Crystal record: MoRu3NiSi7 (Pmm2)

This crystal was built from MoCo3NiSi7 (Pmm2; itself made from CoSi2 by substitution) by replacing Co by Ru.

Method
We optimised the atoms and lattice with plane-wave r2SCAN in VASP, keeping the symmetry. For comparison we relaxed it with PBEsol (VASP), the machine-learned potential PET-OMat-S and optPBE-vdW (VASP).

Computing times, on virtual CPUs of a shared Intel Xeon server
Method | k-points | One run
r2SCAN (VASP) | 9×4×6 | 3.4 min on 12 CPUs
PBEsol (VASP) | 9×4×6 | 4.7 min on 2 CPUs
optPBE-vdW (VASP) | 9×4×6 | 3.9 min on 4 CPUs
PET-OMat-S | n/a | under 1 s on 1 CPU
One run is the wall time to compute the 12-atom cell from scratch, at fixed geometry with those k-points, plus any analysis of its bands, orbitals and charges, which differs between methods.

A machine-learned potential finds that this structure, once disturbed, distorts and gains at least 48 meV per atom. The properties listed below are for a state with no moment on Ni. optPBE-vdW is a nonlocal van der Waals functional whose exchange was fitted to molecular dimers. The density of states is a broadened average over interpolated bands, and can be 20% or more from the value at the Fermi level itself.

Structure
data_MoRu3NiSi7
_symmetry_space_group_name_H-M 'Pmm2'
_symmetry_Int_Tables_number 25
_cell_length_a 3.744
_cell_length_b 8.109
_cell_length_c 5.837
_cell_angle_alpha 90
_cell_angle_beta 90
_cell_angle_gamma 90
loop_
_atom_site_label
_atom_site_fract_x
_atom_site_fract_y
_atom_site_fract_z
Si1 0.5 0.2472 0.7235
Si2 0.5 0.2488 0.27
Si3 0 0 0.2578
Si4 0 0.5 0.2302
Si5 0 0.5 0.783
Ru1 0 0.2418 0.0011
Ru2 0.5 0.5 0.5039
Ni1 0.5 0 0.4905
Mo1 0 0 0.7455

Properties
Method | Formation energy (eV/atom) | Volume per atom (Å³) | Density of states within 0.4 eV of E_F (states/eV per atom)
r2SCAN | −0.258 | 14.77 | 0.43
PBEsol | −0.312 | 14.66 | 0.46
PET-OMat-S | −0.257 | 15.12 | n/a
optPBE-vdW | −0.170 | 15.27 | 0.49

It has no band gap in r2SCAN, and the states at the Fermi level are mainly Ru d and Mo d.

Stability
At 0 K, PET-OMat-S finds almost no stiffness against one strain.